Orthorhombic CuIrAl10 from first principles

This crystal was modelled from AgAl5 (P4/mmm) by replacing Ag by Ir, then making a 1 + 1 superlattice of Ir and Cu (100) planes ({110} on the underlying cubic axes).

Structure relaxed by r2SCAN in the program VASP. Relaxed separately: the machine-learned potential PET-MAD-S 1.6.

Computing times, on virtual CPUs of a shared Intel Xeon server
Method | k-points | One run
r2SCAN (VASP) | 11×6×3 | not given
r2SCAN (GPAW) | 11×6×3 | 2.2 min on 8 CPUs
v2-sregTM (VASP) | 11×6×3 | not given
SCAN (GPAW) | 11×6×3 | 5.2 min on 4 CPUs
HSE06 (VASP) | 12×6×4 | not given
PET-MAD-S 1.6 | n/a | under 1 s on 1 CPU
One run is the wall time to compute the 12-atom cell from scratch, at fixed geometry with those k-points, plus any analysis of its bands, orbitals and charges, which differs between methods. HSE06 (VASP) takes its exact exchange from every second k-point along each axis.

The density of states is a broadened average over interpolated bands, and can be 20% or more from the value at the Fermi level itself.

Property | r2SCAN | PET-MAD-S 1.6
Formation energy (eV/atom) | −0.212 | −0.193
Volume per atom (Å³) | 15.09 | 15.11
Bulk modulus (GPa) | n/a | 99
Density of states within 0.4 eV of E_F (states/eV per atom) | 0.31 | n/a

It has no band gap in r2SCAN. It has none in HSE06 either.

At 0 K, PET-MAD-S 1.6 finds no imaginary vibration in a supercell of 24 atoms.

Orthorhombic, Pmmm (No. 47), with a = 2.843 Å, b = 5.582 Å, c = 11.412 Å
Al 2p (1/2, 0.250, 1/2), 2q (0, 0, 0.3234), 2r (0, 1/2, 0.3233), 4v (1/2, 0.249, 0.1450)
Cu 1a (0, 0, 0)
Ir 1e (0, 1/2, 0)